Crystal record: IrCd2Sn2 (P4/nbm)

IrCd2Sn2 was derived from IrSn4 (Ccce) by making a 2 + 2 superlattice of Sn and Cd (010) planes.

The geometry is from PBEsol (VASP, 450 eV cutoff) under symmetry constraints. Single-point runs followed with TASK (VASP). Values from the machine-learned potential PET-OMat-S follow a separate relaxation.

Computing times, on virtual CPUs of a shared Intel Xeon server
Method | k-points | One run
PBEsol (VASP) | 5×5×3 | not given
TASK (VASP) | 5×5×3 | not given
r2SCAN (GPAW) | 5×5×3 | 18 min on 8 CPUs
PET-OMat-S | n/a | under 1 s on 1 CPU
One run is the wall time to compute the 20-atom cell from scratch, at fixed geometry with those k-points, plus any analysis of its bands, orbitals and charges, which differs between methods.

TASK is a meta-GGA for band gaps, whose exchange depends strongly on the kinetic energy density, with LDA correlation. The density of states is a broadened average over interpolated bands, and can be 20% or more from the value at the Fermi level itself.

The crystal is tetragonal (P4/nbm). Its primitive cell in POSCAR format:
IrCd2Sn2
1.0
6.359 0 0
0 6.359 0
0 0 11.4583
Cd Sn Ir
8 8 4
Direct
0.7478 0.7478 0.3668
0.7522 0.7522 0.6332
0.7478 0.2522 0.6332
0.7522 0.2478 0.3668
0.2522 0.7478 0.6332
0.2478 0.7522 0.3668
0.2522 0.2522 0.3668
0.2478 0.2478 0.6332
0.8308 0.1692 0.8774
0.6692 0.3308 0.1226
0.8308 0.8308 0.1226
0.6692 0.6692 0.8774
0.1692 0.1692 0.1226
0.3308 0.3308 0.8774
0.1692 0.8308 0.8774
0.3308 0.6692 0.1226
0.5 0 0
0.5 0.5 0.5
0 0.5 0
0 0 0.5

Property | PBEsol | PET-OMat-S | TASK
Formation energy (eV/atom) | 0.010 | −0.017 | n/a
Volume per atom (Å³) | 23.17 | 24.49 | n/a
Density of states within 0.4 eV of E_F (states/eV per atom) | 0.51 | n/a | 0.44

It has no band gap in PBEsol, and the states at the Fermi level are mainly Ir d and Sn p.

At 0 K, PET-OMat-S finds almost no stiffness against one strain.